Relaxed structures: Cu2CdGeTe4

In Cu2CdGeTe4, one Cd atom in 5 was replaced by Mn or Sn. All runs used one cell of 40 atoms, in which the atoms and the lattice relaxed.

Cu2CdGeTe4 (I-42m), relaxed in HSE06:
{"group": "I-42m", "cell": {"a": 6.201, "c": 12.022}, "sites": [["Cd", "2a", 0, 0, 0], ["Cu", "4d", 0, 0.5, 0.25], ["Ge", "2b", 0, 0, 0.5], ["Te", "8i", 0.2338, 0.2338, 0.6353]]}

Mn substituting for Cd in Cu2CdGeTe4 (I-42m), 1 in 5, spin-polarized, relaxed in HSE06:
{"group": "I-4", "cell": {"a": 13.843, "c": 12.022}, "sites": [["Cd", "8g", 0.0994, 0.3002, 0.4997], ["Cu", "2c", 0, 0.5, 0.25], ["Cu", "2d", 0, 0.5, 0.75], ["Cu", "8g", 0.0993, 0.8007, 0.249], ["Cu", "8g", 0.0999, 0.8009, 0.7512], ["Ge", "2b", 0, 0, 0.5], ["Ge", "8g", 0.1005, 0.2996, 0.9994], ["Mn", "2a", 0, 0, 0], ["Te", "8g", 0.0402, 0.6532, 0.8648], ["Te", "8g", 0.0468, 0.1404, 0.6353], ["Te", "8g", 0.0524, 0.1568, 0.1315], ["Te", "8g", 0.0604, 0.6469, 0.3641], ["Te", "8g", 0.2411, 0.2533, 0.8639]]}

Mn substituting for Cd in Cu2CdGeTe4 (I-42m), 1 in 5, spin-polarized, relaxed in PBEsol:
{"group": "I-4", "cell": {"a": 13.65, "c": 11.909}, "sites": [["Cd", "8g", 0.0989, 0.3006, 0.4993], ["Cu", "2c", 0, 0.5, 0.25], ["Cu", "2d", 0, 0.5, 0.75], ["Cu", "8g", 0.0985, 0.8014, 0.2483], ["Cu", "8g", 0.0999, 0.8014, 0.7519], ["Ge", "2b", 0, 0, 0.5], ["Ge", "8g", 0.1009, 0.2982, 0.9998], ["Mn", "2a", 0, 0, 0], ["Te", "8g", 0.0425, 0.6525, 0.8615], ["Te", "8g", 0.0475, 0.1433, 0.6387], ["Te", "8g", 0.0504, 0.15, 0.1323], ["Te", "8g", 0.0584, 0.6479, 0.3598], ["Te", "8g", 0.2443, 0.2521, 0.8596]]}

Mn substituting for Cd in Cu2CdGeTe4 (I-42m), 1 in 5, spin-polarized, relaxed in r2SCAN:
{"group": "I-4", "cell": {"a": 13.786, "c": 11.989}, "sites": [["Cd", "8g", 0.0992, 0.3004, 0.4994], ["Cu", "2c", 0, 0.5, 0.25], ["Cu", "2d", 0, 0.5, 0.75], ["Cu", "8g", 0.099, 0.801, 0.2487], ["Cu", "8g", 0.0998, 0.8012, 0.7515], ["Ge", "2b", 0, 0, 0.5], ["Ge", "8g", 0.1007, 0.2991, 0.9996], ["Mn", "2a", 0, 0, 0], ["Te", "8g", 0.0411, 0.6529, 0.8628], ["Te", "8g", 0.0471, 0.1416, 0.6373], ["Te", "8g", 0.0516, 0.1543, 0.1325], ["Te", "8g", 0.0597, 0.6473, 0.3616], ["Te", "8g", 0.2423, 0.2529, 0.8614]]}

Sn substituting for Cd in Cu2CdGeTe4 (I-42m), 1 in 5, relaxed in HSE06:
{"group": "I-4", "cell": {"a": 13.989, "c": 11.97}, "sites": [["Cd", "8g", 0.1024, 0.2982, 0.5004], ["Cu", "2c", 0, 0.5, 0.25], ["Cu", "2d", 0, 0.5, 0.75], ["Cu", "8g", 0.0988, 0.7984, 0.7491], ["Cu", "8g", 0.1025, 0.7991, 0.2507], ["Ge", "2b", 0, 0, 0.5], ["Ge", "8g", 0.0997, 0.3052, 0.0007], ["Sn", "2a", 0, 0, 0], ["Te", "8g", 0.0413, 0.6526, 0.8647], ["Te", "8g", 0.047, 0.1397, 0.6361], ["Te", "8g", 0.0556, 0.6481, 0.3648], ["Te", "8g", 0.0564, 0.1707, 0.1439], ["Te", "8g", 0.2387, 0.255, 0.8652]]}

Sn substituting for Cd in Cu2CdGeTe4 (I-42m), 1 in 5, relaxed in PBEsol:
{"group": "I-4", "cell": {"a": 13.783, "c": 11.911}, "sites": [["Cd", "8g", 0.1012, 0.2994, 0.5003], ["Cu", "2c", 0, 0.5, 0.25], ["Cu", "2d", 0, 0.5, 0.75], ["Cu", "8g", 0.0989, 0.7986, 0.7487], ["Cu", "8g", 0.1025, 0.7991, 0.2522], ["Ge", "2b", 0, 0, 0.5], ["Ge", "8g", 0.0998, 0.3033, 0.9996], ["Sn", "2a", 0, 0, 0], ["Te", "8g", 0.0435, 0.652, 0.8606], ["Te", "8g", 0.0476, 0.1426, 0.6387], ["Te", "8g", 0.0548, 0.1666, 0.1481], ["Te", "8g", 0.0552, 0.6478, 0.3615], ["Te", "8g", 0.2421, 0.2533, 0.8613]]}

Sn substituting for Cd in Cu2CdGeTe4 (I-42m), 1 in 5, relaxed in r2SCAN:
{"group": "I-4", "cell": {"a": 13.919, "c": 11.994}, "sites": [["Cd", "8g", 0.1017, 0.2989, 0.5006], ["Cu", "2c", 0, 0.5, 0.25], ["Cu", "2d", 0, 0.5, 0.75], ["Cu", "8g", 0.0992, 0.7986, 0.7488], ["Cu", "8g", 0.1022, 0.7992, 0.2516], ["Ge", "2b", 0, 0, 0.5], ["Ge", "8g", 0.0998, 0.304, 0.0001], ["Sn", "2a", 0, 0, 0], ["Te", "8g", 0.0425, 0.6523, 0.8621], ["Te", "8g", 0.0472, 0.1413, 0.6379], ["Te", "8g", 0.0555, 0.1679, 0.1461], ["Te", "8g", 0.0555, 0.6479, 0.3628], ["Te", "8g", 0.2405, 0.2537, 0.8629]]}
